Relaxed structures: Mg3IrZn8

One point defect at a time was put into Mg3IrZn8: Mg vacancy (next to 1 Ir, 3 Mg and 12 Zn); Zn vacancy (site 2 of 4). The perfect cell has 36 atoms. Its lattice was held, and the atoms relaxed.

Mg3IrZn8 (Cm), relaxed in r2SCAN:
{"group": "Cm", "cell": {"a": 8.695, "b": 5.02, "c": 8.71, "beta": 109.44}, "sites": [["Ir", "2a", 0.1305, 0.5, 0.8916], ["Mg", "2a", 0.0002, 0, 0.0004], ["Mg", "2a", 0.0132, 0.5, 0.5394], ["Mg", "2a", 0.1297, 0, 0.3893], ["Zn", "2a", 0.0668, 0.5, 0.1942], ["Zn", "2a", 0.0693, 0, 0.7081], ["Zn", "2a", 0.3167, 0.5, 0.45], ["Zn", "2a", 0.3172, 0, 0.9511], ["Zn", "4b", 0.3133, 0.2532, 0.1938], ["Zn", "4b", 0.3196, 0.2502, 0.7083]]}

Mg3IrZn8 (Cm), relaxed in PBEsol:
{"group": "Cm", "cell": {"a": 8.668, "b": 5.004, "c": 8.676, "beta": 109.45}, "sites": [["Ir", "2a", 0.1306, 0.5, 0.8917], ["Mg", "2a", 0.0003, 0, 0.0007], ["Mg", "2a", 0.013, 0.5, 0.5386], ["Mg", "2a", 0.1296, 0, 0.3892], ["Zn", "2a", 0.0668, 0.5, 0.1942], ["Zn", "2a", 0.0693, 0, 0.7082], ["Zn", "2a", 0.3167, 0.5, 0.4502], ["Zn", "2a", 0.3171, 0, 0.9511], ["Zn", "4b", 0.3134, 0.2532, 0.1939], ["Zn", "4b", 0.3197, 0.2503, 0.7084]]}

A neutral Mg vacancy (next to 1 Ir, 3 Mg and 12 Zn) in Mg3IrZn8 (Cm), 36-atom cell, relaxed in r2SCAN:
35
Lattice="7.5302 -4.3475 0 -7.5302 -4.3475 0 0 2.8984 -8.2132" pbc="T T T"
Mg 0.003 -5.794 -8.202
Mg 2.51 -1.456 -8.202
Mg -2.513 -1.446 -8.202
Zn 2.51 -4.371 -7.789
Zn -2.521 -4.34 -7.811
Zn 0.01 0.008 -7.811
Ir -5.02 -2.896 -7.404
Ir 0 -2.903 -7.33
Ir 5.02 -2.903 -7.33
Zn -1.257 -5.071 -5.83
Zn 1.275 -5.125 -5.786
Zn -2.551 -2.894 -5.798
Zn 2.51 -2.9 -5.822
Zn -3.785 -0.777 -5.786
Zn -1.253 -0.724 -5.83
Zn 1.285 -0.68 -5.801
Zn 3.735 -0.68 -5.801
Zn 0.041 1.454 -5.798
Mg 0.003 -2.897 -4.453
Mg 5.017 -2.897 -4.453
Zn -0.028 -5.782 -3.689
Zn 2.51 -1.475 -3.697
Zn -2.482 -1.435 -3.689
Mg 2.51 -4.441 -3.218
Mg -2.593 -4.298 -3.227
Mg 0.083 0.05 -3.227
Zn -1.245 -6.505 -1.599
Zn 1.236 -6.507 -1.56
Zn -5.02 -4.364 -1.587
Zn -0.011 -4.365 -1.596
Zn 5.031 -4.365 -1.596
Zn -3.746 -2.159 -1.56
Zn -1.265 -2.158 -1.599
Zn 1.274 -2.172 -1.607
Zn 3.746 -2.172 -1.607

A neutral Mg vacancy (next to 1 Ir, 3 Mg and 12 Zn) in Mg3IrZn8 (Cm), 36-atom cell, relaxed in PBEsol:
35
Lattice="7.5065 -4.3339 0 -7.5065 -4.3339 0 0 2.8892 -8.1809" pbc="T T T"
Mg 0.003 -5.776 -8.173
Mg -2.505 -1.442 -8.173
Mg 2.502 -1.45 -8.173
Zn 2.502 -4.358 -7.758
Zn -2.513 -4.326 -7.78
Zn 0.011 0.008 -7.78
Ir -5.004 -2.887 -7.369
Ir 0 -2.894 -7.3
Ir 5.004 -2.894 -7.3
Zn -1.252 -5.056 -5.809
Zn 1.271 -5.109 -5.763
Zn -2.545 -2.884 -5.775
Zn 2.502 -2.89 -5.801
Zn -3.773 -0.775 -5.763
Zn -1.25 -0.722 -5.809
Zn 1.282 -0.678 -5.778
Zn 3.723 -0.678 -5.778
Zn 0.042 1.449 -5.775
Mg 0.003 -2.888 -4.427
Mg 5.002 -2.888 -4.427
Zn -0.029 -5.763 -3.675
Zn 2.502 -1.472 -3.684
Zn -2.473 -1.429 -3.675
Mg 2.502 -4.437 -3.207
Mg -2.593 -4.28 -3.215
Mg 0.09 0.054 -3.215
Zn -1.242 -6.484 -1.593
Zn 1.232 -6.486 -1.554
Zn -5.004 -4.351 -1.581
Zn -0.012 -4.351 -1.589
Zn 5.017 -4.351 -1.589
Zn -3.734 -2.152 -1.554
Zn -1.26 -2.15 -1.593
Zn 1.27 -2.167 -1.601
Zn 3.734 -2.167 -1.601

A neutral Zn vacancy (site 2 of 4) in Mg3IrZn8 (Cm), 36-atom cell, relaxed in r2SCAN:
35
Lattice="7.5302 -4.3475 0 -7.5302 -4.3475 0 0 2.8984 -8.2132" pbc="T T T"
Mg 0 -5.791 -8.201
Zn -2.419 -4.329 -7.816
Zn 2.419 -4.329 -7.816
Zn 0 -0.009 -7.814
Ir -4.997 -2.916 -7.344
Ir 4.997 -2.916 -7.344
Ir 0 -2.874 -7.234
Zn -3.79 -0.742 -5.851
Zn 3.79 -0.742 -5.851
Zn -2.483 -2.902 -5.807
Zn 2.483 -2.902 -5.807
Zn -1.265 -0.699 -5.812
Zn 1.265 -0.699 -5.812
Zn 0 1.482 -5.777
Zn -1.219 -5.087 -5.746
Zn 1.219 -5.087 -5.746
Mg -5.011 -2.901 -4.442
Mg 0 -2.883 -4.4
Mg 5.011 -2.901 -4.442
Zn -2.526 -1.443 -3.693
Zn 2.526 -1.443 -3.693
Mg -2.505 -4.355 -3.182
Mg 2.505 -4.355 -3.182
Mg 0 0.013 -3.185
Zn -1.213 -6.501 -1.693
Zn 1.213 -6.501 -1.693
Zn -5.046 -4.359 -1.593
Zn 0 -4.406 -1.628
Zn 5.046 -4.359 -1.593
Zn -1.274 -2.199 -1.612
Zn 1.274 -2.199 -1.612
Zn -3.773 -2.149 -1.578
Zn 3.773 -2.149 -1.578
Mg -2.495 -4.353 -0.006
Mg 2.495 -4.353 -0.006

A neutral Zn vacancy (site 2 of 4) in Mg3IrZn8 (Cm), 36-atom cell, relaxed in PBEsol:
35
Lattice="7.5065 -4.3339 0 -7.5065 -4.3339 0 0 2.8892 -8.1809" pbc="T T T"
Mg 0 -5.775 -8.169
Zn -2.397 -4.312 -7.785
Zn 2.397 -4.312 -7.785
Zn 0 -0.007 -7.782
Ir -4.983 -2.905 -7.314
Ir 4.983 -2.905 -7.314
Ir 0 -2.863 -7.21
Zn -2.478 -2.891 -5.785
Zn 2.478 -2.891 -5.785
Zn -3.777 -0.738 -5.835
Zn -1.262 -0.698 -5.79
Zn 1.262 -0.698 -5.79
Zn 3.777 -0.738 -5.835
Zn 0 1.476 -5.751
Zn -1.217 -5.071 -5.717
Zn 1.217 -5.071 -5.717
Mg -4.997 -2.892 -4.415
Mg 0 -2.877 -4.375
Mg 4.997 -2.892 -4.415
Zn -2.52 -1.438 -3.68
Zn 2.52 -1.438 -3.68
Mg -2.493 -4.343 -3.17
Mg 2.493 -4.343 -3.17
Mg 0 0.015 -3.175
Zn -1.211 -6.483 -1.701
Zn 1.211 -6.483 -1.701
Zn 0 -4.393 -1.62
Zn -5.027 -4.347 -1.583
Zn 5.027 -4.347 -1.583
Zn -1.269 -2.191 -1.607
Zn 1.269 -2.191 -1.607
Zn -3.758 -2.145 -1.566
Zn 3.758 -2.145 -1.566
Mg -2.489 -4.338 -0.01
Mg 2.489 -4.338 -0.01
